Relaxed structures: GaAl6As6Sb

One point defect at a time was put into GaAl6As6Sb: Al vacancy (site 5 of 6); Ga-on-As antisite (site 6 of 6); H interstitial. The perfect cell has 42 atoms. Its lattice was held, and the atoms relaxed.

GaAl6As6Sb (R3m), relaxed in r2SCAN (VASP):
{"group": "R3m", "cell": {"a": 4.064, "c": 69.724}, "sites": [["Al", "3a", 0, 0, 0.1438], ["Al", "3a", 0, 0, 0.2839], ["Al", "3a", 0, 0, 0.4304], ["Al", "3a", 0, 0, 0.5706], ["Al", "3a", 0, 0, 0.7171], ["Al", "3a", 0, 0, 0.8572], ["As", "3a", 0, 0, 0.1791], ["As", "3a", 0, 0, 0.3192], ["As", "3a", 0, 0, 0.4657], ["As", "3a", 0, 0, 0.6059], ["As", "3a", 0, 0, 0.7523], ["As", "3a", 0, 0, 0.8925], ["Ga", "3a", 0, 0, 0.9974], ["Sb", "3a", 0, 0, 0.0353]]}

GaAl6As6Sb (R3m), relaxed in PBEsol (VASP):
{"group": "R3m", "cell": {"a": 4.065, "c": 69.715}, "sites": [["Al", "3a", 0, 0, 0.1437], ["Al", "3a", 0, 0, 0.2839], ["Al", "3a", 0, 0, 0.4303], ["Al", "3a", 0, 0, 0.5706], ["Al", "3a", 0, 0, 0.717], ["Al", "3a", 0, 0, 0.8572], ["As", "3a", 0, 0, 0.1791], ["As", "3a", 0, 0, 0.3192], ["As", "3a", 0, 0, 0.4656], ["As", "3a", 0, 0, 0.6059], ["As", "3a", 0, 0, 0.7523], ["As", "3a", 0, 0, 0.8925], ["Ga", "3a", 0, 0, 0.9974], ["Sb", "3a", 0, 0, 0.0351]]}

A neutral Al vacancy (site 5 of 6) in GaAl6As6Sb (R3m), 42-atom cell, spin-polarized, relaxed in r2SCAN (VASP):
41
Lattice="-6.0961 3.5196 0 0 7.0391 0 -2.032 -1.1732 -23.2415" pbc="T T T"
Sb -4.054 2.345 -20.775
Sb -6.1 5.864 -20.771
Sb -2.028 5.875 -20.775
Al -6.09 3.523 -19.59
Al -2.026 3.523 -19.59
Al -4.053 7.045 -19.592
As -2.033 3.435 -17.19
As -6.17 3.561 -17.19
As -4.005 7.073 -17.19
Al -4.064 4.687 -16.513
Al -6.101 8.215 -16.513
As -2.036 1.171 -13.98
As -4.066 4.691 -14.042
As -6.099 8.211 -14.042
Al -4.08 2.352 -13.267
Al -2.035 5.849 -13.267
Al -6.086 5.872 -13.27
As -4.06 2.345 -10.785
As -6.099 5.864 -10.787
As -2.032 5.87 -10.785
Al -6.096 3.52 -9.993
Al -2.031 3.52 -9.993
Al -4.063 7.04 -9.993
As -6.094 3.519 -7.52
As -2.031 3.521 -7.52
As -4.065 7.039 -7.52
Al -2.031 1.174 -6.726
Al -4.063 4.693 -6.723
Al -6.095 8.213 -6.723
As -2.031 1.174 -4.255
As -4.063 4.693 -4.253
As -6.096 8.213 -4.253
Al -4.063 2.346 -3.461
Al -6.095 5.866 -3.46
Al -2.032 5.867 -3.461
As -4.065 2.345 -0.996
As -6.096 5.866 -0.994
As -2.034 5.866 -0.996
Ga -6.098 3.517 -0.183
Ga -2.035 3.52 -0.183
Ga -4.062 7.04 -0.18

A neutral Al vacancy (site 5 of 6) in GaAl6As6Sb (R3m), 42-atom cell, spin-polarized, relaxed in PBEsol (VASP) (doubtful):
41
Lattice="-6.0973 3.5203 0 0 7.0405 0 -2.0324 -1.1734 -23.2382" pbc="T T T"
Sb -4.065 2.338 -20.74
Sb -6.119 5.854 -20.745
Sb -2.041 5.871 -20.74
Al -6.109 3.517 -19.521
Al -2.041 3.512 -19.521
Al -4.077 7.033 -19.531
As -2.038 3.344 -17.104
As -6.252 3.604 -17.104
As -3.907 7.132 -17.12
Al -4.067 4.7 -16.504
Al -6.093 8.209 -16.504
As -2.015 1.183 -14.254
As -4.055 4.702 -14.028
As -6.085 8.219 -14.028
Al -4.004 2.326 -13.322
Al -6.134 5.846 -13.313
Al -2.02 5.93 -13.322
As -4.05 2.345 -10.821
As -6.101 5.865 -10.813
As -2.026 5.881 -10.821
Al -6.09 3.521 -10.027
Al -2.029 3.526 -10.027
Al -4.06 7.043 -10.027
As -6.094 3.518 -7.537
As -2.033 3.524 -7.537
As -4.067 7.039 -7.537
Al -2.032 1.174 -6.742
Al -4.065 4.694 -6.734
Al -6.097 8.213 -6.734
As -2.034 1.172 -4.255
As -4.068 4.693 -4.248
As -6.1 8.212 -4.248
Al -4.067 2.345 -3.452
Al -2.035 5.866 -3.452
Al -6.101 5.865 -3.446
As -4.068 2.344 -0.972
As -6.103 5.864 -0.964
As -2.037 5.865 -0.972
Ga -6.101 3.512 -0.156
Ga -2.041 3.521 -0.156
Ga -4.067 7.039 -0.159

A neutral Ga-on-As antisite (site 6 of 6) in GaAl6As6Sb (R3m), 42-atom cell, spin-polarized, relaxed in r2SCAN (VASP):
42
Lattice="-6.0961 3.5196 0 0 7.0391 0 -2.032 -1.1732 -23.2415" pbc="T T T"
Sb -4.074 2.341 -20.854
Sb -6.087 5.86 -20.854
Sb -2.032 5.876 -20.854
Al -6.096 3.519 -19.696
Al -2.033 3.519 -19.745
Al -4.064 7.039 -19.696
Ga -2.032 3.519 -17.334
As -6.097 3.52 -17.243
As -4.064 7.039 -17.243
Al -2.033 1.187 -16.407
Al -4.053 4.685 -16.407
Al -6.108 8.205 -16.407
As -2.032 1.158 -13.954
As -4.077 4.7 -13.954
As -6.083 8.22 -13.955
Al -4.055 2.351 -13.173
Al -6.105 5.871 -13.173
Al -2.032 5.855 -13.173
As -4.06 2.348 -10.721
As -6.099 5.869 -10.721
As -2.031 5.862 -10.721
Al -6.096 3.521 -9.945
Al -2.032 3.519 -9.935
Al -4.063 7.039 -9.945
As -6.096 3.521 -7.493
As -2.033 3.519 -7.485
As -4.063 7.039 -7.493
Al -2.032 1.172 -6.708
Al -4.065 4.693 -6.708
Al -6.095 8.213 -6.716
As -2.032 1.173 -4.255
As -4.065 4.693 -4.255
As -6.096 8.212 -4.267
Al -4.068 2.344 -3.483
Al -6.096 5.87 -3.483
Al -2.028 5.863 -3.483
As -4.076 2.339 -1.036
As -6.096 5.881 -1.036
As -2.019 5.859 -1.036
Ga -6.096 3.54 -0.243
Ga -2.049 3.51 -0.243
Ga -4.046 7.029 -0.243

A neutral Ga-on-As antisite (site 6 of 6) in GaAl6As6Sb (R3m), 42-atom cell, spin-polarized, relaxed in PBEsol (VASP):
42
Lattice="-6.0973 3.5203 0 0 7.0405 0 -2.0324 -1.1734 -23.2382" pbc="T T T"
Sb -4.072 2.343 -20.855
Sb -6.092 5.863 -20.855
Sb -2.033 5.873 -20.855
Al -6.098 3.52 -19.693
Al -2.033 3.52 -19.727
Al -4.066 7.04 -19.693
Ga -2.032 3.521 -17.316
As -6.097 3.521 -17.24
As -4.064 7.04 -17.24
Al -2.032 1.191 -16.415
Al -4.05 4.685 -16.415
Al -6.112 8.206 -16.415
As -2.032 1.156 -13.958
As -4.079 4.703 -13.958
As -6.081 8.223 -13.958
Al -4.053 2.354 -13.177
Al -6.108 5.874 -13.177
Al -2.031 5.854 -13.177
As -4.06 2.35 -10.721
As -6.1 5.871 -10.721
As -2.03 5.862 -10.721
Al -6.096 3.522 -9.948
Al -2.032 3.52 -9.934
Al -4.063 7.041 -9.948
As -6.097 3.522 -7.492
As -2.034 3.52 -7.481
As -4.063 7.04 -7.492
Al -2.032 1.172 -6.706
Al -4.066 4.695 -6.706
Al -6.095 8.215 -6.716
As -6.097 8.214 -4.264
As -2.033 1.172 -4.249
As -4.066 4.694 -4.249
Al -4.069 2.344 -3.479
Al -6.098 5.872 -3.479
Al -2.029 5.864 -3.479
As -4.079 2.339 -1.027
As -6.098 5.883 -1.027
As -2.019 5.858 -1.027
Ga -6.098 3.541 -0.242
Ga -2.052 3.509 -0.241
Ga -4.048 7.03 -0.242

A neutral H interstitial in GaAl6As6Sb (R3m), 42-atom cell, relaxed in r2SCAN (VASP):
43
Lattice="-6.0961 3.5196 0 0 7.0391 0 -2.032 -1.1732 -23.2415" pbc="T T T"
Sb -4.375 2.167 -20.982
Sb -5.987 5.89 -20.862
Sb -1.957 5.948 -20.862
H -2.842 3.052 -20.645
Al -6.084 3.601 -19.692
Al -3.987 7.009 -19.692
Al -7.772 7.245 -19.624
As -6.045 3.548 -17.26
As -4.014 7.069 -17.26
As -1.999 3.538 -17.243
Al -1.983 1.187 -16.462
Al -4.028 4.728 -16.462
Al -6.053 8.237 -16.475
As -1.985 1.201 -14.018
As -4.017 4.72 -14.018
As -6.049 8.24 -14.027
Al -4.021 2.371 -13.23
Al -6.052 5.893 -13.229
Al -1.987 5.891 -13.229
As -4.037 2.362 -10.782
As -6.068 5.882 -10.781
As -2.004 5.882 -10.781
Al -6.071 3.534 -9.993
Al -2.008 3.534 -9.995
Al -4.039 7.054 -9.993
As -6.087 3.525 -7.542
As -2.026 3.523 -7.544
As -4.055 7.045 -7.542
Al -2.025 1.176 -6.756
Al -4.058 4.697 -6.756
Al -6.094 8.214 -6.76
As -2.04 1.17 -4.3
As -4.071 4.687 -4.3
As -6.115 8.201 -4.306
Al -4.087 2.333 -3.536
Al -6.104 5.856 -3.514
Al -2.045 5.864 -3.514
As -4.104 2.323 -1.085
As -6.111 5.85 -1.053
As -2.053 5.861 -1.053
Ga -2.076 3.494 -0.37
Ga -6.117 3.505 -0.287
Ga -4.087 7.029 -0.287

A neutral H interstitial in GaAl6As6Sb (R3m), 42-atom cell, relaxed in PBEsol (VASP):
43
Lattice="-6.0973 3.5203 0 0 7.0405 0 -2.0324 -1.1734 -23.2382" pbc="T T T"
Sb -4.309 2.206 -20.945
H -2.73 3.118 -20.944
Sb -5.937 5.943 -20.858
Sb -1.887 5.968 -20.858
Al -6.03 3.656 -19.672
Al -3.914 7.03 -19.672
Al -7.816 7.222 -19.658
As -2.043 3.514 -17.267
As -6.075 3.537 -17.246
As -4.039 7.052 -17.246
Al -2.013 1.171 -16.454
Al -4.057 4.711 -16.454
Al -6.089 8.218 -16.497
As -2.001 1.194 -14.01
As -4.032 4.71 -14.01
As -6.07 8.23 -14.041
Al -4.042 2.36 -13.231
Al -6.068 5.888 -13.227
Al -2 5.882 -13.227
As -4.052 2.354 -10.779
As -6.081 5.877 -10.775
As -2.016 5.876 -10.775
Al -6.084 3.528 -9.986
Al -2.021 3.527 -9.99
Al -4.051 7.048 -9.986
As -6.093 3.523 -7.53
As -2.033 3.52 -7.535
As -4.06 7.043 -7.53
Al -6.101 8.212 -6.751
Al -2.029 1.173 -6.743
Al -4.063 4.696 -6.743
As -2.038 1.169 -4.282
As -4.072 4.691 -4.282
As -6.117 8.203 -4.293
Al -4.086 2.335 -3.526
Al -6.105 5.861 -3.493
Al -2.042 5.864 -3.493
As -4.111 2.32 -1.073
As -6.111 5.857 -1.026
As -2.048 5.86 -1.026
Ga -2.088 3.488 -0.359
Ga -6.115 3.509 -0.272
Ga -4.084 7.031 -0.272
